Relaxed structures: TiMnSi2

Films of TiMnSi2 with (100) faces were cut to different thicknesses. Each has the bulk's composition, and bare surfaces. Indices refer to the conventional cell of the ordered crystal (Pmn21). The in-plane lattice was held at the bulk's, and all atoms relaxed.

The (100) surface of TiMnSi2 (Pmn21), 3.8 Å film, spin-polarized, relaxed in PBEsol (VASP):
8
Lattice="5.7723 0 0 0 4.7348 0 0 0 14.8792" pbc="T T F"
Si 1.969 0.561 6.331
Si 4.349 1.816 6.358
Mn 2.31 2.937 6.681
Ti 5.307 4.155 6.726
Mn 3.462 0.57 8.198
Ti 0.465 1.787 8.153
Si 3.803 2.929 8.548
Si 1.423 4.183 8.522

The (100) surface of TiMnSi2 (Pmn21), 5.6 Å film, spin-polarized, relaxed in PBEsol (VASP):
12
Lattice="5.7723 0 0 0 4.7348 0 0 0 16.7583" pbc="T T F"
Si 1.986 0.648 6.36
Si 4.358 1.677 6.407
Ti 5.349 4.094 6.632
Mn 2.368 2.969 6.721
Mn 3.335 0.647 8.379
Ti 0.458 1.792 8.379
Si 3.954 3.013 8.379
Si 1.327 4.18 8.379
Mn 2.368 2.969 10.037
Ti 5.349 4.094 10.127
Si 1.986 0.648 10.399
Si 4.358 1.677 10.352

The (100) surface of TiMnSi2 (Pmn21), 7.5 Å film, spin-polarized, relaxed in PBEsol (VASP):
16
Lattice="5.7723 0 0 0 4.7348 0 0 0 18.6375" pbc="T T F"
Si 1.957 0.628 6.365
Si 4.334 1.674 6.403
Mn 2.355 2.954 6.645
Ti 5.36 4.101 6.649
Ti 0.43 1.727 8.345
Mn 3.304 0.691 8.387
Si 3.882 3.092 8.37
Si 1.351 4.073 8.413
Si 4.421 1.706 10.225
Si 1.891 0.724 10.268
Mn 2.469 3.058 10.25
Ti 5.342 4.094 10.293
Mn 3.418 0.586 11.993
Ti 0.412 1.733 11.989
Si 1.439 4.042 12.234
Si 3.815 2.996 12.273
